CuInSiTe4 (I-4)

The starting structure is a calculated one, made by putting other elements into a structure from the Materials Project or the Crystallography Open Database and relaxing it with the learned potential PET-OMat.

The geometry is from HSE06 (VASP, 500 eV cutoff) under symmetry constraints. Single-point runs followed with rSCAN (GPAW). Values from r2SCAN (VASP) and the machine-learned potential MACE-MPA-0 follow a separate relaxation.

Computing times, on virtual CPUs of a shared Intel Xeon server
Method | k-points | One run
HSE06 (VASP) | 2×2×2 | not given
r2SCAN (VASP) | 6×6×6 | not given
rSCAN (GPAW) | 6×6×6 | 5.3 min on 4 CPUs
mTASK (VASP) | 6×6×6 | not given
DD-RSH-CAM (VASP) | 3×3×3 | not given
MACE-MPA-0 | n/a | under 1 s on 1 CPU
One run is the wall time to compute the 7-atom cell from scratch, at fixed geometry with those k-points, plus any analysis of its bands, orbitals and charges, which differs between methods. One run of DD-RSH-CAM (VASP) leaves out the run for its permittivity. Semilocal runs correct the energies, forces and stresses of HSE06 (VASP) for a coarse k-mesh, and a single run's time leaves them out.

Spin-orbit coupling is left out of the properties listed below, though the crystal holds Te. The HSE06 k-mesh is coarse, which can put its gap about 0.1 eV off.

The crystal is tetragonal (I-4). Its primitive cell in fractional coordinates:
a, b, c = 7.186, 7.186, 7.186 Å; α, β, γ = 128.17°, 128.17°, 76.36°
Si 0.25 0.75 0.5
Cu 0 0 0
In 0.5 0.5 0
Te 0.9068 0.379 0.0105
Te 0.621 0.6315 0.5278
Te 0.3685 0.8963 0.9895
Te 0.1037 0.0932 0.4722

In has 4 Te at 2.81 Å; Si has 4 Te at 2.52 Å; Cu has 4 Te at 2.61 Å.

Property | HSE06 | r2SCAN | MACE-MPA-0 | rSCAN
Band gap (eV) | 1.93 | 1.29 | n/a | 1.35
Formation energy (eV/atom) | −0.287 | −0.249 | −0.206 | n/a
Volume per atom (Å³) | 31.84 | 31.68 | 32.27 | n/a
Bulk modulus (GPa) | 28 | 32 | 27 | n/a
Harmonic-mean electron mass (m_e) | n/a | 0.255 | n/a | 0.247
Harmonic-mean hole mass (m_e) | n/a | 0.28 | n/a | 0.29
Shear modulus (GPa) | 17 | 18 | 14 | n/a

PBEsol in the program VASP disagrees on the harmonic-mean electron mass, giving 0.482 m_e. Local-orbital PBEsol+D3(BJ) in the program SIESTA disagrees on the band gap, giving 0.77 eV.

At 0 K, PBEsol in the program VASP finds no imaginary vibration at the zone centre.